Relaxed structures: Al7InN4P4

Biaxial strain was applied to Al7InN4P4 in the (010) plane. Positive strain is tensile. Indices refer to the conventional cell of the ordered crystal (Cm). The atoms and the rest of the lattice relaxed, so that the only stress is the imposed one.

Al7InN4P4 (Cm), +1% biaxial strain in the (010) plane, relaxed in PBE (VASP):
{"group": "Cm", "cell": {"a": 11.687, "b": 6.982, "c": 8.446, "beta": 132.66}, "sites": [["Al", "2a", 0.2899, 0.5, 0.1279], ["Al", "2a", 0.3054, 0, 0.1381], ["Al", "2a", 0.4159, 0, 0.8747], ["Al", "4b", 0.1185, 0.2483, 0.7071], ["Al", "4b", 0.1647, 0.2478, 0.2914], ["In", "2a", 0.414, 0.5, 0.8665], ["N", "2a", 0.1339, 0.5, 0.15], ["N", "2a", 0.1591, 0, 0.1746], ["N", "2a", 0.2151, 0.5, 0.844], ["N", "2a", 0.2364, 0, 0.852], ["P", "4b", 0.3946, 0.2355, 0.6603], ["P", "4b", 0.4775, 0.2555, 0.3273]]}

Al7InN4P4 (Cm), +2% biaxial strain in the (010) plane, relaxed in PBE (VASP):
{"group": "Cm", "cell": {"a": 11.802, "b": 6.944, "c": 8.53, "beta": 132.66}, "sites": [["Al", "2a", 0.2901, 0.5, 0.1281], ["Al", "2a", 0.3053, 0, 0.1378], ["Al", "2a", 0.416, 0, 0.874], ["Al", "4b", 0.1177, 0.2483, 0.7069], ["Al", "4b", 0.1644, 0.2479, 0.2918], ["In", "2a", 0.4141, 0.5, 0.8675], ["N", "2a", 0.1336, 0.5, 0.1485], ["N", "2a", 0.1589, 0, 0.1734], ["N", "2a", 0.216, 0.5, 0.8456], ["N", "2a", 0.2372, 0, 0.8529], ["P", "4b", 0.3942, 0.2361, 0.6592], ["P", "4b", 0.4782, 0.2553, 0.3284]]}

Al7InN4P4 (Cm), +3% biaxial strain in the (010) plane, relaxed in PBE (VASP):
{"group": "Cm", "cell": {"a": 11.918, "b": 6.908, "c": 8.614, "beta": 132.66}, "sites": [["Al", "2a", 0.2903, 0.5, 0.1281], ["Al", "2a", 0.3052, 0, 0.1376], ["Al", "2a", 0.416, 0, 0.8734], ["Al", "4b", 0.1171, 0.2483, 0.7069], ["Al", "4b", 0.1639, 0.248, 0.2918], ["In", "2a", 0.4142, 0.5, 0.8683], ["N", "2a", 0.1332, 0.5, 0.1471], ["N", "2a", 0.1586, 0, 0.1723], ["N", "2a", 0.2169, 0.5, 0.8472], ["N", "2a", 0.2378, 0, 0.8538], ["P", "4b", 0.3939, 0.2366, 0.658], ["P", "4b", 0.4789, 0.2552, 0.3294]]}

Al7InN4P4 (Cm), +3% biaxial strain in the (010) plane, other dimensions held, relaxed in PBE (VASP):
{"group": "Cm", "cell": {"a": 11.918, "b": 7.025, "c": 8.614, "beta": 132.66}, "sites": [["Al", "2a", 0.2904, 0.5, 0.1279], ["Al", "2a", 0.3053, 0, 0.1377], ["Al", "2a", 0.4163, 0, 0.8741], ["Al", "4b", 0.1175, 0.2489, 0.7072], ["Al", "4b", 0.1642, 0.2474, 0.2917], ["In", "2a", 0.4142, 0.5, 0.8665], ["N", "2a", 0.1338, 0.5, 0.1483], ["N", "2a", 0.1587, 0, 0.1732], ["N", "2a", 0.2166, 0.5, 0.8461], ["N", "2a", 0.2374, 0, 0.8533], ["P", "4b", 0.3943, 0.2359, 0.6599], ["P", "4b", 0.4775, 0.255, 0.3276]]}
